MnFeP (P4/nmm)

MnFeP was derived from MnFeAs (P4/nmm) by replacing As by P.

Method
VASP relaxed the cell in PBE, with PBE PAW potentials (P, Mn_pv, Fe), a 500 eV cutoff, Gaussian smearing of 0.1 eV. A copy was also relaxed with the machine-learned potential PET-OMat-S.

Computing times, on virtual CPUs of a shared server
Method | k-points | One run
PBE (VASP) | 9×9×3 | 2.5 min on 6 CPUs
PET-OMat-S | n/a | under 1 s on 1 CPU
One run is the wall time to compute the 12-atom cell from scratch, at fixed geometry with those k-points, plus any analysis of its bands, orbitals and charges, which differs between methods.

The density of states is a broadened average over interpolated bands, and can be 20% or more from the value at the Fermi level itself. The formation energy's elemental references include antiferromagnetic fcc Mn and orthorhombic P. Bulk MnFeP was computed with one antiparallel order, which can lower its symmetry. At its relaxed geometry under PBE, the parallel order ends about 195 meV per magnetic atom higher, and no other order was tried.

Properties
Property | Method and value
Formation energy (eV/atom) | PBE gives −0.534, PET-OMat-S gives −0.496
Volume per atom (Å³) | PBE gives 11.84, PET-OMat-S gives 11.46
Bulk modulus (GPa) | PET-OMat-S gives 157
Density of states within 0.4 eV of E_F (states/eV per atom) | PBE gives 0.75

It has no band gap in PBE, and the states at the Fermi level are mainly Fe d and Mn d. Local-orbital PBE in the program CP2K has no result, as it didn't converge within the allowed steps.

Stability
At 0 K, PET-OMat-S finds no imaginary vibration in a supercell of 48 atoms.

Structure
The crystal is tetragonal (P4/nmm). Its 12-atom cell in extended XYZ format, in Å:
12
Lattice="3.5575 0 0 0 3.5575 0 0 0 11.2232" pbc="T T T"
Mn 1.779 0 1.972
Mn 0 1.779 3.64
Mn 1.779 0 7.583
Mn 0 1.779 9.252
Fe 1.779 1.779 0
Fe 0 0 0
Fe 1.779 1.779 5.612
Fe 0 0 5.612
P 1.779 0 4.267
P 0 1.779 1.345
P 1.779 0 9.879
P 0 1.779 6.956